Relaxed structures: CaO

In strained CaO, one Ca atom in 16 was replaced by Na, Y or In. All runs used one cell of 32 atoms, in which the atoms and the lattice normal to the strained plane relaxed.

Na substituting for Ca in CaO (I4/mmm), under +3% of biaxial strain in the (001) plane, 1 in 16, spin-polarized, relaxed in PBE:
{"group": "I4/mmm", "cell": {"a": 9.969, "c": 9.485}, "sites": [["Ca", "2b", 0, 0, 0.5], ["Ca", "4c", 0, 0.5, 0], ["Ca", "8h", 0.2485, 0.2485, 0], ["Ca", "16n", 0, 0.2476, 0.248], ["Na", "2a", 0, 0, 0], ["O", "4d", 0, 0.5, 0.25], ["O", "4e", 0, 0, 0.2563], ["O", "8f", 0.25, 0.25, 0.25], ["O", "8i", 0, 0.2611, 0], ["O", "8j", 0, 0.2492, 0.5]]}

Y substituting for Ca in CaO (I4/mmm), under +3% of biaxial strain in the (001) plane, 1 in 16, relaxed in PBE:
{"group": "I4/mmm", "cell": {"a": 9.969, "c": 9.476}, "sites": [["Ca", "2b", 0, 0, 0.5], ["Ca", "4c", 0, 0.5, 0], ["Ca", "8h", 0.2496, 0.2496, 0.5], ["Ca", "16n", 0, 0.2514, 0.2515], ["O", "4d", 0, 0.5, 0.25], ["O", "4e", 0, 0, 0.2433], ["O", "8f", 0.25, 0.25, 0.25], ["O", "8i", 0, 0.2399, 0], ["O", "8j", 0, 0.2499, 0.5], ["Y", "2a", 0, 0, 0]]}
